Computed properties of LaSc3S6 (Imm2)

This crystal was built from LaSc3O6 (Imm2; itself made from LaAlO3 by substitution) by replacing O by S.

Method
The geometry is from r2SCAN (VASP, 520 eV cutoff) under symmetry constraints. Single-point runs followed with the hybrid HSEsol (VASP). Values from PBEsol (VASP) follow a separate relaxation.

Computing times, on virtual CPUs of a shared Intel Xeon server
Method | k-points | One run
r2SCAN (VASP) | 5×5×5 | 33 min on 2 CPUs
PBEsol (VASP) | 5×5×5 | 3.5 min on 2 CPUs
SCAN (VASP) | 5×5×5 | 12 min on 1 CPU
HSEsol (VASP) | 3×3×3 | 6 min on 8 CPUs
One run is the wall time to compute the 10-atom cell from scratch, at fixed geometry with those k-points, plus any analysis of its bands, orbitals and charges, which differs between methods.

A machine-learned potential finds that this structure, once disturbed, distorts and gains at least 49 meV per atom. The formation energy's elemental references include the S8 molecule.

Structure
The crystal is orthorhombic (Imm2). Its primitive cell in JSON:
{"lattice_angstrom": [[3.3075, 3.4966, -4.8507], [3.3075, -3.4966, 4.8507], [-3.3075, -3.4966, -4.8507]], "species": ["S", "S", "S", "S", "S", "S", "Sc", "Sc", "Sc", "La"], "fractional": [[0.5579, 0.4634, 0.5601], [0.5579, 0.9978, 0.0946], [0.9033, 0.4634, 0.9054], [0.9033, 0.9978, 0.4399], [0.1722, 0.6722, 0.5], [0.3799, 0.3799, 0.0], [0.2504, 0.5005, 0.7499], [0.7507, 0.5005, 0.2501], [0.5604, 0.0604, 0.5], [0.9641, 0.9641, 0.0]]}

Properties
Method | Band gap (eV) | Formation energy (eV/atom) | Volume per atom (Å³) | Harmonic-mean electron mass (m_e)
r2SCAN | 1.38 | −2.161 | 22.44 | 0.704
HSEsol | 1.87 | n/a | n/a | n/a
PBEsol | 0.92 | −1.907 | 21.63 | 0.601

In r2SCAN the gap is direct; the valence edge is mainly S p; the conduction edge is mainly Sc d.

Stability
At 0 K, the machine-learned potential MACE-MPA-0+D3(BJ) finds it unstable, with imaginary vibration at the zone centre (down to 70i cm⁻¹).